Computed properties of BaLaAgSe3 (P21/m)

BaLaAgSe3 was built from SrLaAgSe3 (P21/m) by replacing Sr by Ba.

PBEsol: plane-wave DFT (VASP), gave the structure
HSE06: hybrid DFT (VASP), at the PBEsol geometry
MACE-MPA-0: machine-learned potential, relaxed for itself
r2SCAN: meta-GGA DFT (VASP), relaxed for itself

Computing times, on virtual CPUs of a shared Intel Xeon server
Method | k-points | One run
PBEsol (VASP) | 3×6×3 | 3.4 min on 4 CPUs
r2SCAN (VASP) | 3×6×3 | 2.5 min on 12 CPUs
B1WC (VASP) | 2×3×2 | 4.7 min on 16 CPUs
HSE06 (VASP) | 2×3×2 | 4.9 min on 16 CPUs
MACE-MPA-0 | n/a | under 1 s on 1 CPU
One run is the wall time to compute the 12-atom cell from scratch, at fixed geometry with those k-points, plus any analysis of its bands, orbitals and charges, which differs between methods.

An atom moved by 0.9 Å as the cell relaxed, so its bonds may not be those that it was built with.

data_BaLaAgSe3
_symmetry_space_group_name_H-M 'P21/m'
_symmetry_Int_Tables_number 11
_cell_length_a 8.892
_cell_length_b 4.297
_cell_length_c 9.396
_cell_angle_alpha 90
_cell_angle_beta 103.5
_cell_angle_gamma 90
loop_
_atom_site_label
_atom_site_fract_x
_atom_site_fract_y
_atom_site_fract_z
Se1 0.104 0.75 0.3698
Se2 0.4377 0.25 0.6605
Se3 0.2313 0.25 0.0081
Ba1 0.8125 0.25 0.264
Ag1 0.0856 0.75 0.086
La1 0.3261 0.25 0.3315

At 0 K, PBEsol finds no imaginary vibration at the zone centre.

Property | PBEsol | HSE06 | MACE-MPA-0 | r2SCAN
Band gap (eV) | 1.01 | 1.83 | n/a | 1.46
Formation energy (eV/atom) | −1.594 | n/a | −1.608 | n/a
Volume per atom (Å³) | 29.09 | n/a | 30.96 | 30.48
Bulk modulus (GPa) | 44 | n/a | 37 | 42
Shear modulus (GPa) | 23 | n/a | 20 | 22
Debye temperature from elasticity (K) | 212 | n/a | 199 | 211

In PBEsol the gap is nearly direct; the valence edge is mainly Se p and Ag d; the conduction edge is mainly La d.